Monoclinic NaYAs2O7 from first principles

NaYAs2O7 was derived from NaScAs2O7 (C2) by replacing Sc by Y.

How was it computed?
We optimised the atoms and lattice with plane-wave r2SCAN in our DFT code, keeping the symmetry. We then ran the hybrid HSE06 (our DFT code) on the result. For comparison we relaxed it with PBEsol (our DFT code).

Computing times, on virtual CPUs of a shared AMD EPYC server
Method | k-points | One run
r2SCAN (our DFT code) | 5×5×6 | 1.8 min on 1 CPU
PBEsol (our DFT code) | 5×5×6 | 56 s on 1 CPU
mBEEF (VASP) | 5×5×6 | not given
r2SCAN+D3(BJ) (our DFT code) | 5×5×6 | 56 s on 1 CPU
HSE06 (our DFT code) | 3×3×3 | 53 s on 1 CPU
DD-RSH-CAM (our DFT code) | 3×3×3 | 95 s on 1 CPU
HSE06+BSE (VASP) | 5×5×5 | not given
One run is the wall time to compute the 11-atom cell from scratch, at fixed geometry with those k-points, plus any analysis of its bands, orbitals and charges, which differs between methods. One run of DD-RSH-CAM (our DFT code) leaves out the run for its permittivity. The time of a method with +BSE in its name includes its semilocal bands and screening, but not the run whose gap it borrows.

Where are the atoms?
data_NaYAs2O7
_symmetry_space_group_name_H-M 'C2'
_symmetry_Int_Tables_number 5
_cell_length_a 7.123
_cell_length_b 9.165
_cell_length_c 4.966
_cell_angle_alpha 90
_cell_angle_beta 102.15
_cell_angle_gamma 90
loop_
_atom_site_label
_atom_site_fract_x
_atom_site_fract_y
_atom_site_fract_z
O1 0 0.7804 0.5
O2 0.1287 0.2043 0.287
O3 0.1788 0.5564 0.2521
O4 0.2534 0.8516 0.2099
Na1 0 0.0038 0
Y1 0 0.3883 0
As1 0.2875 0.2158 0.5852

What does the calculation predict?
Property | Method and value
Band gap (eV) | r2SCAN gives 4.56, HSE06 gives 5.79, PBEsol gives 3.74
Formation energy (eV/atom) | r2SCAN gives −2.160, PBEsol gives −2.019
Volume per atom (Å³) | r2SCAN gives 14.41, PBEsol gives 14.41
Harmonic-mean electron mass (m_e) | r2SCAN gives 0.508, PBEsol gives 0.505
Mean electronic permittivity | r2SCAN gives 2.90, PBEsol gives 3.13
Highest TO phonon at Γ (cm⁻¹) | r2SCAN gives 913, PBEsol gives 884

In r2SCAN the gap is indirect; the valence edge is mainly O p. The hybrid DD-RSH-CAM in our DFT code disagrees on the band gap, giving 8.33 eV. Excitons were added by the Bethe-Salpeter equation (HSE06+BSE, in VASP), on PBEsol bands moved rigidly to the gap of HSE06. In tests, such excitons' binding energies lay up to 35% above those of published calculations. The ions are held still. In a polar crystal their screening weakens the real binding, at times severalfold if it is well under 1 eV. The equation's k-mesh and limited bands can put its refractive index 5% off, or 10% near the absorption edge. HSE06's gap is often 1 to 3 eV too narrow in a wide-gap crystal, and about 1 eV in a thin film, which puts the excitons too low by as much, and an index up to 15% too high. In HSE06+BSE, the lowest direct exciton's binding energy is 1.19 eV, the lowest bright exciton's energy is 4.71 eV and the mean refractive index at 589 nm is 1.81. The binding energy counts from the smallest direct gap, and that exciton is bright.

What is known of its stability?
At 0 K, r2SCAN finds a vibration that is very soft or unstable.